Relaxed structures: ScRu2

Biaxial strain was applied to ScRu2 in the (10-10) plane. Positive strain is tensile. The atoms and the rest of the lattice relaxed, so that the only stress is the imposed one.

ScRu2 (P63/mmc), +0.75% biaxial strain in the (10-10) plane, relaxed in r2SCAN (VASP):
{"group": "Cmcm", "cell": {"a": 5.138, "b": 8.754, "c": 8.695}, "sites": [["Ru", "4a", 0, 0, 0], ["Ru", "4c", 0, 0.1718, 0.25], ["Ru", "8g", 0.2419, 0.4148, 0.25], ["Sc", "8f", 0, 0.3325, 0.5684]]}

ScRu2 (P63/mmc), +0.75% biaxial strain in the (10-10) plane, relaxed in PBEsol (VASP):
{"group": "Cmcm", "cell": {"a": 5.112, "b": 8.711, "c": 8.591}, "sites": [["Ru", "4a", 0, 0, 0], ["Ru", "4c", 0, 0.1716, 0.25], ["Ru", "8g", 0.2423, 0.415, 0.25], ["Sc", "8f", 0, 0.3326, 0.5678]]}

ScRu2 (P63/mmc), +1.5% biaxial strain in the (10-10) plane, relaxed in r2SCAN (VASP):
{"group": "Cmcm", "cell": {"a": 5.176, "b": 8.679, "c": 8.76}, "sites": [["Ru", "4a", 0, 0, 0], ["Ru", "4c", 0, 0.1718, 0.25], ["Ru", "8g", 0.2418, 0.4155, 0.25], ["Sc", "8f", 0, 0.3317, 0.5688]]}

ScRu2 (P63/mmc), +1.5% biaxial strain in the (10-10) plane, relaxed in PBEsol (VASP):
{"group": "Cmcm", "cell": {"a": 5.15, "b": 8.637, "c": 8.655}, "sites": [["Ru", "4a", 0, 0, 0], ["Ru", "4c", 0, 0.1717, 0.25], ["Ru", "8g", 0.2424, 0.4157, 0.25], ["Sc", "8f", 0, 0.3319, 0.5682]]}

ScRu2 (P63/mmc), +2.25% biaxial strain in the (10-10) plane, relaxed in r2SCAN (VASP):
{"group": "Cmcm", "cell": {"a": 5.214, "b": 8.607, "c": 8.825}, "sites": [["Ru", "4a", 0, 0, 0], ["Ru", "4c", 0, 0.1719, 0.25], ["Ru", "8g", 0.2419, 0.4162, 0.25], ["Sc", "8f", 0, 0.3309, 0.5693]]}

ScRu2 (P63/mmc), +2.25% biaxial strain in the (10-10) plane, relaxed in PBEsol (VASP):
{"group": "Cmcm", "cell": {"a": 5.188, "b": 8.566, "c": 8.719}, "sites": [["Ru", "4a", 0, 0, 0], ["Ru", "4c", 0, 0.1719, 0.25], ["Ru", "8g", 0.2426, 0.4165, 0.25], ["Sc", "8f", 0, 0.3312, 0.5686]]}

ScRu2 (P63/mmc), +2.25% biaxial strain in the (10-10) plane, other dimensions held, relaxed in r2SCAN (VASP):
{"group": "Cmcm", "cell": {"a": 5.214, "b": 8.833, "c": 8.825}, "sites": [["Ru", "4a", 0, 0, 0], ["Ru", "4c", 0, 0.1716, 0.25], ["Ru", "8g", 0.2413, 0.415, 0.25], ["Sc", "8f", 0, 0.332, 0.5691]]}

ScRu2 (P63/mmc), +2.25% biaxial strain in the (10-10) plane, other dimensions held, relaxed in PBEsol (VASP):
{"group": "Cmcm", "cell": {"a": 5.188, "b": 8.789, "c": 8.719}, "sites": [["Ru", "4a", 0, 0, 0], ["Ru", "4c", 0, 0.1715, 0.25], ["Ru", "8g", 0.2421, 0.4152, 0.25], ["Sc", "8f", 0, 0.3321, 0.5684]]}
